YGaInN3 (Cm)

YGaInN3 was built from YGaAlN3 (Cm; itself made from YGa2N3 by substitution) by replacing Al by In.

VASP relaxed the cell in LDA, with PBE PAW potentials (N, Ga_d, Y_sv, In_d), a 520 eV cutoff, Gaussian smearing of 0.02 eV. That geometry also served for the hybrid HSE06@PBE (GPAW). A copy was also relaxed with the machine-learned potential MACE-MPA-0+D3(BJ).

Computing times, on virtual CPUs of a shared server
Method | k-points | One run
LDA (VASP) | 5×5×5 | not given
LAK (VASP) | 5×5×5 | not given
HSE06@PBE (GPAW) | 3×3×3 | 3.4 min on 4 CPUs
MACE-MPA-0+D3(BJ) | n/a | under 1 s on 1 CPU
One run is the wall time to compute the 12-atom cell from scratch, at fixed geometry with those k-points, plus any analysis of its bands, orbitals and charges, which differs between methods.

{"space_group": "Cm (No. 8)", "abc_angstrom": [6.019, 10.445, 5.452], "angles": [90, 90.29, 90], "sites": [["N", "4b", 0.1426, 0.186, 0.8836], ["N", "4b", 0.3432, 0.3264, 0.342], ["N", "2a", 0.6962, 0, 0.9036], ["N", "2a", 0.3301, 0, 0.3941], ["In", "4b", 0.1656, 0.173, 0.4904], ["Ga", "4b", 0.3306, 0.3309, 0.9907], ["Y", "2a", 0.6868, 0, 0.4838], ["Y", "2a", 0.3231, 0, 0.9809]]}

Property | Method and value
Band gap (eV) | LDA gives 1.79, HSE06@PBE gives 2.89
Formation energy (eV/atom) | LDA gives −0.886, MACE-MPA-0+D3(BJ) gives −0.724
Volume per atom (Å³) | LDA gives 14.28, MACE-MPA-0+D3(BJ) gives 14.76
Bulk modulus (GPa) | MACE-MPA-0+D3(BJ) gives 126
Harmonic-mean electron mass (m_e) | LDA gives 0.338
Harmonic-mean hole mass (m_e) | LDA gives 1.72

In LDA the gap is indirect; the valence edge is mainly N p; the conduction edge is mainly N s and N p.

At 0 K, MACE-MPA-0+D3(BJ) finds no imaginary vibration at the zone centre.